Relaxed structures: GeSbF5

In GeSbF5, every Ge atom was replaced by Sn or Pb. Each began in the structure of GeSbF5, and the atoms and the lattice relaxed within its symmetry.

SnSbF5 (P1), held on the lattice of GeSbF5, relaxed in rev-vdW-DF2 (Quantum ESPRESSO):
14
Lattice="5.8615 -0.3168 0.2964 -2.768 6.7851 0.2316 -1.1595 -2.6998 5.5384" pbc="T T T"
Sn 2.815 6.169 0.635
F 1.732 0.548 0.803
F 4.088 1.849 1.045
F -2.309 4.495 1.815
Sb 2.336 2.287 1.895
F 0.508 4.367 1.946
F 0.052 0.749 2.948
F 3.264 0.496 3.198
Sn -0.798 4.963 3.453
F -0.1 2.972 4.324
F -2.878 3.038 4.373
F 4.576 -1.487 4.525
Sb -1.179 0.97 4.493
F 0.832 0.442 5.534
